Crystal record: InGa2Se4 (P-42m)

The starting structure is a calculated one from the Alexandria database (agm003449818).

r2SCAN: meta-GGA DFT (VASP), gave the structure
PBEsol: plane-wave DFT (VASP), relaxed for itself
PET-OMat-S: machine-learned potential, relaxed for itself
LDA: plane-wave DFT (GPAW), relaxed for itself

Computing times, on virtual CPUs of a shared Intel Xeon server
Method | k-points | One run
r2SCAN (VASP) | 6×6×6 | not given
r2SCAN (GPAW) | 6×6×6 | 4.2 min on 2 CPUs
PBEsol (VASP) | 6×6×6 | not given
LDA (GPAW) | 6×6×6 | 2.1 min on 2 CPUs
MS2 (GPAW) | 6×6×6 | 4.3 min on 2 CPUs
HSE06 (VASP) | 6×6×6 | not given
PET-OMat-S | n/a | under 1 s on 1 CPU
One run is the wall time to compute the 7-atom cell from scratch, at fixed geometry with those k-points, plus any analysis of its bands, orbitals and charges, which differs between methods. HSE06 (VASP) takes its exact exchange from every second k-point along each axis.

A machine-learned potential finds that this structure, once disturbed, distorts and gains at least 7 meV per atom. The density of states is a broadened average over interpolated bands, and can be 20% or more from the value at the Fermi level itself. The k-mesh alone can make changes of about 3% in the density of states, so its trend here is hardly resolved.

Formation energy (eV/atom): r2SCAN gives −0.568, PBEsol gives −0.438, PET-OMat-S gives −0.488
Volume per atom (Å³): r2SCAN gives 27.84, PBEsol gives 26.87, PET-OMat-S gives 29.35, LDA gives 25.62
Density of states at E_F (states/eV per atom): r2SCAN gives 0.32, PBEsol gives 0.36, LDA gives 0.36

It has no band gap in r2SCAN. It has none in HSE06 either.

At 0 K, PET-OMat-S finds it unstable against strain.

Tetragonal, P-42m (No. 111), with a = 5.626 Å, c = 6.157 Å
Ga 2f (0, 1/2, 1/2)
Se 4n (0.270, 0.270, 0.263)
In 1a (0, 0, 0)